Relaxed structures: In3GaAl2N6

In In3GaAl2N6, one N atom in 18 (next to 3 Al and 1 In) was replaced by C, O or Si. All runs used one cell of 36 atoms, in which the atoms and the lattice relaxed.

C substituting for N (next to 3 Al and 1 In) in In3GaAl2N6 (P3m1), 1 in 18, spin-polarized, relaxed in PBE (VASP):
{"group": "P31m", "cell": {"a": 5.838, "c": 16.506}, "sites": [["Al", "1a", 0, 0, 0.4853], ["Al", "2b", "1/3", "2/3", 0.4892], ["Al", "3c", 0, 0.6614, 0.3425], ["C", "1a", 0, 0, 0.3123], ["Ga", "3c", 0, 0.6665, 0.0073], ["In", "1a", 0, 0, 0.1795], ["In", "1a", 0, 0, 0.8376], ["In", "2b", "1/3", "2/3", 0.1778], ["In", "2b", "1/3", "2/3", 0.837], ["In", "3c", 0, 0.6684, 0.6536], ["N", "1a", 0, 0, 0.6016], ["N", "1a", 0, 0, 0.9702], ["N", "2b", "1/3", "2/3", 0.3108], ["N", "2b", "1/3", "2/3", 0.6043], ["N", "2b", "1/3", "2/3", 0.9698], ["N", "3c", 0, 0.662, 0.4587], ["N", "3c", 0, 0.6663, 0.1246], ["N", "3c", 0, 0.6672, 0.7852]]}

O substituting for N (next to 3 Al and 1 In) in In3GaAl2N6 (P3m1), 1 in 18, relaxed in PBE (VASP):
{"group": "P31m", "cell": {"a": 5.832, "c": 16.64}, "sites": [["Al", "1a", 0, 0, 0.4916], ["Al", "2b", "1/3", "2/3", 0.4917], ["Al", "3c", 0, 0.6561, 0.3445], ["Ga", "3c", 0, 0.665, 0.0053], ["In", "1a", 0, 0, 0.1684], ["In", "1a", 0, 0, 0.8375], ["In", "2b", "1/3", "2/3", 0.1754], ["In", "2b", "1/3", "2/3", 0.8368], ["In", "3c", 0, 0.6669, 0.6557], ["N", "1a", 0, 0, 0.6036], ["N", "1a", 0, 0, 0.971], ["N", "2b", "1/3", "2/3", 0.3108], ["N", "2b", "1/3", "2/3", 0.6037], ["N", "2b", "1/3", "2/3", 0.9698], ["N", "3c", 0, 0.6629, 0.1242], ["N", "3c", 0, 0.6671, 0.7856], ["N", "3c", 0, 0.6677, 0.4569], ["O", "1a", 0, 0, 0.3147]]}

Si substituting for N (next to 3 Al and 1 In) in In3GaAl2N6 (P3m1), 1 in 18, spin-polarized, relaxed in PBE (VASP):
{"group": "P31m", "cell": {"a": 5.911, "c": 16.721}, "sites": [["Al", "1a", 0, 0, 0.488], ["Al", "2b", "1/3", "2/3", 0.4992], ["Al", "3c", 0, 0.6078, 0.3505], ["Ga", "3c", 0, 0.6586, 0.0024], ["In", "1a", 0, 0, 0.1565], ["In", "1a", 0, 0, 0.8387], ["In", "2b", "1/3", "2/3", 0.1736], ["In", "2b", "1/3", "2/3", 0.8337], ["In", "3c", 0, 0.6721, 0.6565], ["N", "1a", 0, 0, 0.6016], ["N", "1a", 0, 0, 0.9706], ["N", "2b", "1/3", "2/3", 0.3106], ["N", "2b", "1/3", "2/3", 0.6107], ["N", "2b", "1/3", "2/3", 0.9651], ["N", "3c", 0, 0.6482, 0.4635], ["N", "3c", 0, 0.6539, 0.1188], ["N", "3c", 0, 0.6705, 0.7862], ["Si", "1a", 0, 0, 0.3055]]}
